Relaxed structures: Mo4GaSe8

Biaxial strain was applied to Mo4GaSe8 in the (110) plane. Positive strain is tensile. The atoms and the rest of the lattice relaxed, so that the only stress is the imposed one.

Mo4GaSe8 (F-43m), -2.4% biaxial strain in the (110) plane, spin-polarized, relaxed in PBEsol:
{"group": "Imm2", "cell": {"a": 6.984, "b": 7.322, "c": 9.876}, "sites": [["Ga", "2a", 0, 0, 0.5054], ["Mo", "4c", 0.1964, 0, 0.1027], ["Mo", "4d", 0, 0.2022, 0.8986], ["Se", "4c", 0.2221, 0.5, 0.8655], ["Se", "4c", 0.2271, 0.5, 0.3598], ["Se", "4d", 0, 0.2738, 0.1403], ["Se", "4d", 0, 0.2769, 0.6354]]}

Mo4GaSe8 (F-43m), -1.2% biaxial strain in the (110) plane, spin-polarized, relaxed in PBEsol:
{"group": "Imm2", "cell": {"a": 7.069, "b": 7.253, "c": 9.998}, "sites": [["Ga", "2a", 0, 0, 0.5038], ["Mo", "4c", 0.1962, 0, 0.1022], ["Mo", "4d", 0, 0.2026, 0.8993], ["Se", "4c", 0.2238, 0.5, 0.8642], ["Se", "4c", 0.2281, 0.5, 0.362], ["Se", "4d", 0, 0.2753, 0.1387], ["Se", "4d", 0, 0.2766, 0.6366]]}

Mo4GaSe8 (F-43m), +1.2% biaxial strain in the (110) plane, spin-polarized, relaxed in PBEsol:
{"group": "Imm2", "cell": {"a": 7.064, "b": 7.241, "c": 10.241}, "sites": [["Ga", "2a", 0, 0, 0.5019], ["Mo", "4c", 0.196, 0, 0.0999], ["Mo", "4d", 0, 0.2028, 0.8986], ["Se", "4c", 0.226, 0.5, 0.8602], ["Se", "4c", 0.227, 0.5, 0.3647], ["Se", "4d", 0, 0.2743, 0.6376], ["Se", "4d", 0, 0.2771, 0.133]]}

Mo4GaSe8 (F-43m), +2.4% biaxial strain in the (110) plane, spin-polarized, relaxed in PBEsol:
{"group": "Imm2", "cell": {"a": 7.013, "b": 7.327, "c": 10.362}, "sites": [["Ga", "2a", 0, 0, 0.503], ["Mo", "4c", 0.1959, 0, 0.0993], ["Mo", "4d", 0, 0.2024, 0.8989], ["Se", "4c", 0.2261, 0.5, 0.8595], ["Se", "4c", 0.2263, 0.5, 0.3663], ["Se", "4d", 0, 0.2731, 0.6386], ["Se", "4d", 0, 0.2757, 0.1308]]}

Mo4GaSe8 (F-43m), +2.4% biaxial strain in the (110) plane, other dimensions held, spin-polarized, relaxed in PBEsol:
{"group": "Imm2", "cell": {"a": 7.155, "b": 7.327, "c": 10.362}, "sites": [["Ga", "2a", 0, 0, 0.5017], ["Mo", "4c", 0.1944, 0, 0.0996], ["Mo", "4d", 0, 0.202, 0.899], ["Se", "4c", 0.2256, 0.5, 0.8602], ["Se", "4c", 0.2304, 0.5, 0.3664], ["Se", "4d", 0, 0.2743, 0.1314], ["Se", "4d", 0, 0.2747, 0.6377]]}
